Relaxed structures: Sn4SiGe3

In Sn4SiGe3, one Sn atom in 16 (site 4 of 4) was replaced by Ga or Ag. All runs used one cell of 32 atoms, in which the atoms and the lattice relaxed.

Sn4SiGe3 (P3m1), relaxed in r2SCAN (VASP):
{"group": "P3m1", "cell": {"a": 4.306, "c": 14.117}, "sites": [["Ge", "1a", 0, 0, 0.9068], ["Ge", "1b", "1/3", "2/3", 0.6545], ["Ge", "1c", "2/3", "1/3", 0.1576], ["Si", "1a", 0, 0, 0.4065], ["Sn", "1a", 0, 0, 0.0942], ["Sn", "1a", 0, 0, 0.5908], ["Sn", "1b", "1/3", "2/3", 0.8431], ["Sn", "1c", "2/3", "1/3", 0.3466]]}

Ga substituting for Sn (site 4 of 4) in Sn4SiGe3 (P3m1), 1 in 16, relaxed in r2SCAN (VASP):
{"group": "P3m1", "cell": {"a": 8.554, "c": 14.074}, "sites": [["Ga", "1a", 0, 0, 0.1574], ["Ge", "1a", 0, 0, 0.3341], ["Ge", "1b", "1/3", "2/3", 0.0947], ["Ge", "1c", "2/3", "1/3", 0.8435], ["Ge", "3d", 0.1662, 0.3324, 0.8427], ["Ge", "3d", 0.3156, 0.1578, 0.097], ["Ge", "3d", 0.5007, 0.0013, 0.3439], ["Si", "1b", "1/3", "2/3", 0.5926], ["Si", "3d", 0.333, 0.1665, 0.5924], ["Sn", "1b", "1/3", "2/3", 0.408], ["Sn", "1b", "1/3", "2/3", 0.9074], ["Sn", "1c", "2/3", "1/3", 0.6538], ["Sn", "3d", 0.1666, 0.3332, 0.6539], ["Sn", "3d", 0.3286, 0.1643, 0.4079], ["Sn", "3d", 0.3331, 0.1665, 0.9098], ["Sn", "3d", 0.5022, 0.0045, 0.1552]]}

Ga substituting for Sn (site 4 of 4) in Sn4SiGe3 (P3m1), 1 in 16, relaxed in PBEsol (GPAW):
{"group": "P3m1", "cell": {"a": 8.529, "c": 14.023}, "sites": [["Ga", "1a", 0, 0, 0.1574], ["Ge", "1a", 0, 0, 0.3347], ["Ge", "1b", "1/3", "2/3", 0.095], ["Ge", "1c", "2/3", "1/3", 0.8433], ["Ge", "3d", 0.1662, 0.3325, 0.8427], ["Ge", "3d", 0.3161, 0.1581, 0.0969], ["Ge", "3d", 0.5007, 0.0015, 0.3439], ["Si", "1b", "1/3", "2/3", 0.5925], ["Si", "3d", 0.3331, 0.1665, 0.5925], ["Sn", "1b", "1/3", "2/3", 0.4079], ["Sn", "1b", "1/3", "2/3", 0.9076], ["Sn", "1c", "2/3", "1/3", 0.6538], ["Sn", "3d", 0.1667, 0.3333, 0.6538], ["Sn", "3d", 0.3287, 0.1643, 0.4081], ["Sn", "3d", 0.3333, 0.1667, 0.9097], ["Sn", "3d", 0.5024, 0.0048, 0.1551]]}

Ag substituting for Sn (site 4 of 4) in Sn4SiGe3 (P3m1), 1 in 16, relaxed in r2SCAN (VASP):
{"group": "P3m1", "cell": {"a": 8.568, "c": 14.106}, "sites": [["Ag", "1a", 0, 0, 0.1585], ["Ge", "1a", 0, 0, 0.3376], ["Ge", "1b", "1/3", "2/3", 0.0952], ["Ge", "1c", "2/3", "1/3", 0.843], ["Ge", "3d", 0.1662, 0.3324, 0.8429], ["Ge", "3d", 0.3172, 0.1586, 0.0965], ["Ge", "3d", 0.5005, 0.0011, 0.344], ["Si", "1b", "1/3", "2/3", 0.5925], ["Si", "3d", 0.3333, 0.1667, 0.5929], ["Sn", "1b", "1/3", "2/3", 0.4076], ["Sn", "1b", "1/3", "2/3", 0.9072], ["Sn", "1c", "2/3", "1/3", 0.6531], ["Sn", "3d", 0.1667, 0.3333, 0.6536], ["Sn", "3d", 0.3298, 0.1649, 0.408], ["Sn", "3d", 0.3338, 0.1669, 0.9091], ["Sn", "3d", 0.502, 0.0041, 0.1548]]}

Ag substituting for Sn (site 4 of 4) in Sn4SiGe3 (P3m1), 1 in 16, relaxed in PBEsol (GPAW):
{"group": "P3m1", "cell": {"a": 8.519, "c": 14.103}, "sites": [["Ag", "1a", 0, 0, 0.1602], ["Ge", "1a", 0, 0, 0.3364], ["Ge", "1b", "1/3", "2/3", 0.0964], ["Ge", "1c", "2/3", "1/3", 0.8423], ["Ge", "3d", 0.1663, 0.3327, 0.8427], ["Ge", "3d", 0.3132, 0.1566, 0.0958], ["Ge", "3d", 0.5013, 0.0025, 0.3436], ["Si", "1b", "1/3", "2/3", 0.5913], ["Si", "3d", 0.3335, 0.1668, 0.5933], ["Sn", "1b", "1/3", "2/3", 0.4067], ["Sn", "1b", "1/3", "2/3", 0.9085], ["Sn", "1c", "2/3", "1/3", 0.6534], ["Sn", "3d", 0.1669, 0.3338, 0.654], ["Sn", "3d", 0.3278, 0.1639, 0.4091], ["Sn", "3d", 0.3346, 0.1673, 0.909], ["Sn", "3d", 0.503, 0.0059, 0.1543]]}
